Relaxed structures: Te

In pure Te, every Te atom was replaced by S or Se. Each began in the structure of Te, and the atoms and the lattice relaxed within its symmetry.

Te (P3221), relaxed in WC (Quantum ESPRESSO):
{"group": "P3_221", "cell": {"a": 4.309, "c": 5.952}, "sites": [["Te", "3a", 0, 0.2902, "1/3"]]}

Se (P3221), relaxed in PBE (VASP) (doubtful):
{"group": "P3_221", "cell": {"a": 4.51, "c": 5.048}, "sites": [["Se", "3a", 0, 0.2198, "1/3"]]}

Se (P3221), relaxed in WC (Quantum ESPRESSO) (doubtful: it relaxed to a cell whose proportions differ from the given one's by over 8%):
{"group": "P3_221", "cell": {"a": 4.016, "c": 5.14}, "sites": [["Se", "3a", 0, 0.2514, "1/3"]]}
